Relaxed structures: ZrNbN2

Biaxial strain was applied to ZrNbN2 in the (0001) plane. Positive strain is tensile. The atoms and the rest of the lattice relaxed, so that the only stress is the imposed one.

ZrNbN2 (P-6m2), -1% biaxial strain in the (0001) plane, relaxed in PBEsol (VASP):
{"group": "P-6m2", "cell": {"a": 3.012, "c": 5.545}, "sites": [["N", "2h", "1/3", "2/3", 0.239], ["Nb", "1e", "2/3", "1/3", 0], ["Zr", "1b", 0, 0, 0.5]]}

ZrNbN2 (P-6m2), -0.5% biaxial strain in the (0001) plane, relaxed in PBEsol (VASP):
{"group": "P-6m2", "cell": {"a": 3.027, "c": 5.53}, "sites": [["N", "2h", "1/3", "2/3", 0.2391], ["Nb", "1e", "2/3", "1/3", 0], ["Zr", "1b", 0, 0, 0.5]]}

ZrNbN2 (P-6m2), +0.5% biaxial strain in the (0001) plane, relaxed in PBEsol (VASP):
{"group": "P-6m2", "cell": {"a": 3.057, "c": 5.5}, "sites": [["N", "2h", "1/3", "2/3", 0.2393], ["Nb", "1e", "2/3", "1/3", 0], ["Zr", "1b", 0, 0, 0.5]]}

ZrNbN2 (P-6m2), +1% biaxial strain in the (0001) plane, relaxed in PBEsol (VASP):
{"group": "P-6m2", "cell": {"a": 3.073, "c": 5.485}, "sites": [["N", "2h", "1/3", "2/3", 0.2395], ["Nb", "1e", "2/3", "1/3", 0], ["Zr", "1b", 0, 0, 0.5]]}

ZrNbN2 (P-6m2), +1% biaxial strain in the (0001) plane, other dimensions held, relaxed in PBEsol (VASP):
{"group": "P-6m2", "cell": {"a": 3.073, "c": 5.515}, "sites": [["N", "2h", "1/3", "2/3", 0.2393], ["Nb", "1e", "2/3", "1/3", 0], ["Zr", "1b", 0, 0, 0.5]]}
